Crystal record: Sc2NiZn (P4/mmm)

Sc2NiZn was derived from Sc2NiIn (P4/mmm) by replacing In by Zn.

We optimised the atoms and lattice with plane-wave r2SCAN in our DFT code, keeping the symmetry. For comparison we relaxed it with the hybrid HSE06 (our DFT code), PBEsol (our DFT code) and the machine-learned potential MACE-MPA-0.

Computing times, on virtual CPUs of a shared Intel Xeon server
Method | k-points | One run
r2SCAN (our DFT code) | 12×12×6 | 2 min on 1 CPU
PBEsol (our DFT code) | 12×12×6 | 76 s on 1 CPU
MS0 (VASP) | 12×12×6 | not given
r2SCAN (our DFT code, second run) | 12×12×6 | 71 s on 1 CPU
HSE06 (our DFT code) | 10×10×5 | 87 s on 4 CPUs
MACE-MPA-0 | n/a | under 1 s on 1 CPU
PBEsol+DMFT (w2dynamics) | 16×16×8 | not given
One run is the wall time to compute the 4-atom cell from scratch, at fixed geometry with those k-points, plus any analysis of its bands, orbitals and charges, which differs between methods. DMFT's k-points and times are for primitive cells, which can have fewer atoms, and one run covers its bands and all the iterations of its loop.

The properties listed below are for a state with no moment on Ni. The Fermi velocity is from interpolated bands, which at times puts it 10 to 20% too low. HSE06 tends to make a metal's bands too wide and its moments too large, so a GGA is often nearer to measurement. The density of states is a broadened average over interpolated bands, and can be 20% or more from the value at the Fermi level itself.

The crystal is tetragonal (P4/mmm). Its primitive cell in extended XYZ format, in Å:
4
Lattice="3.2054 0 0 0 3.2054 0 0 0 6.6283" pbc="T T T"
Sc 0 0 1.53
Sc 0 0 5.098
Ni 1.603 1.603 0
Zn 1.603 1.603 3.314

At 0 K, r2SCAN finds no imaginary vibration at the zone centre, though MACE-MPA-0 finds a vibration that is very soft or unstable.

Property | Method and value
Formation energy (eV/atom) | r2SCAN gives −0.456, HSE06 gives −0.457, PBEsol gives −0.444, MACE-MPA-0 gives −0.442
Volume per atom (Å³) | r2SCAN gives 17.03, HSE06 gives 17.24, PBEsol gives 16.60, MACE-MPA-0 gives 17.26
Bulk modulus (GPa) | HSE06 gives 93, PBEsol gives 98, MACE-MPA-0 gives 81
Density of states at E_F (states/eV per atom) | r2SCAN gives 0.59, HSE06 gives 0.51, PBEsol gives 0.64
Highest phonon at Γ (cm⁻¹) | r2SCAN gives 252, MACE-MPA-0 gives 195
Mean Fermi velocity (10⁵ m/s) | r2SCAN gives 4.8, HSE06 gives 5.3, PBEsol gives 4.2

It has no band gap in r2SCAN. It has none in HSE06 either. Dynamical mean-field theory (PBEsol+DMFT in w2dynamics; U = 8.5 eV and J = 0.93 eV on Ni d) describes the paramagnet at 600 K. Such results depend on U and J. The paramagnet is a Fermi liquid. It has a mass enhancement of 1.1 and no large unscreened d moment.